Relaxed structures: FeNiSSe

Biaxial strain was applied to FeNiSSe in the (001) plane. Positive strain is tensile. Indices refer to the conventional cell of the ordered crystal (Pmm2). On the tetragonal axes of the simpler crystal in which S and Se aren't told apart, (001) is of the type {001}. The atoms and the rest of the lattice relaxed, so that the only stress is the imposed one.

FeNiSSe (Pmm2), -2% biaxial strain in the (001) plane, spin-polarized, relaxed in rev-vdW-DF2 (VASP):
{"group": "Pmm2", "cell": {"a": 3.601, "b": 3.614, "c": 5.191}, "sites": [["Fe", "1a", 0, 0, 0.0107], ["Ni", "1d", 0.5, 0.5, 0.0122], ["S", "1c", 0.5, 0, 0.2548], ["Se", "1b", 0, 0.5, 0.7223]]}

FeNiSSe (Pmm2), -1% biaxial strain in the (001) plane, spin-polarized, relaxed in rev-vdW-DF2 (VASP):
{"group": "Pmm2", "cell": {"a": 3.637, "b": 3.651, "c": 5.14}, "sites": [["Fe", "1a", 0, 0, 0.0109], ["Ni", "1d", 0.5, 0.5, 0.0125], ["S", "1c", 0.5, 0, 0.2529], ["Se", "1b", 0, 0.5, 0.7236]]}

FeNiSSe (Pmm2), +1% biaxial strain in the (001) plane, spin-polarized, relaxed in rev-vdW-DF2 (VASP):
{"group": "Pmm2", "cell": {"a": 3.711, "b": 3.725, "c": 5.038}, "sites": [["Fe", "1a", 0, 0, 0.0112], ["Ni", "1d", 0.5, 0.5, 0.0134], ["S", "1c", 0.5, 0, 0.2495], ["Se", "1b", 0, 0.5, 0.7259]]}

FeNiSSe (Pmm2), +2% biaxial strain in the (001) plane, spin-polarized, relaxed in rev-vdW-DF2 (VASP):
{"group": "Pmm2", "cell": {"a": 3.748, "b": 3.762, "c": 4.988}, "sites": [["Fe", "1a", 0, 0, 0.0114], ["Ni", "1d", 0.5, 0.5, 0.0138], ["S", "1c", 0.5, 0, 0.2478], ["Se", "1b", 0, 0.5, 0.727]]}

FeNiSSe (Pmm2), +2% biaxial strain in the (001) plane, other dimensions held, spin-polarized, relaxed in rev-vdW-DF2 (VASP):
{"group": "Pmm2", "cell": {"a": 3.748, "b": 3.762, "c": 5.089}, "sites": [["Fe", "1a", 0, 0, 0.0112], ["Ni", "1d", 0.5, 0.5, 0.0135], ["S", "1c", 0.5, 0, 0.2438], ["Se", "1b", 0, 0.5, 0.7315]]}
